Relaxed structures: SnS2

In a sheet of SnS2, one S atom in 24 was replaced by As or Br. All runs used one cell of 36 atoms, in which the atoms and the in-plane lattice relaxed.

As substituting for S in a sheet of SnS2, 1 in 24, spin-polarized, relaxed in PBE (VASP):
36
Lattice="0 12.8199 0 -11.1024 -6.41 0 0 0 15.9576" pbc="T T F"
S -9.221 -3.187 6.448
S -1.881 3.223 6.448
S 0 12.784 6.448
S -7.393 0.007 6.499
S -3.682 0.011 6.507
S -9.25 3.194 6.499
S -5.562 3.209 6.499
S -7.42 6.421 6.507
S -3.71 6.417 6.499
S 0 6.389 6.507
S -5.541 9.619 6.499
S -1.852 9.604 6.499
Sn -9.267 -5.333 7.946
Sn -1.835 1.077 7.946
Sn 0 4.256 7.946
Sn -7.403 -2.137 7.971
Sn -9.247 1.068 7.984
Sn -5.553 1.072 7.984
Sn -7.404 4.27 7.984
Sn -3.7 4.273 7.971
Sn -5.549 7.482 7.984
Sn -1.855 7.478 7.984
Sn -3.698 10.679 7.984
Sn 0 10.684 7.971
S -7.381 -4.259 9.459
S -9.229 -1.057 9.459
S -5.545 -1.065 9.452
S -7.402 2.137 9.467
S -3.722 2.151 9.459
S -9.254 5.316 9.459
S -5.558 5.345 9.452
S -1.874 5.353 9.459
S -3.701 8.547 9.467
S 0 8.539 9.452
S -1.848 11.726 9.459
As 0 2.137 9.697
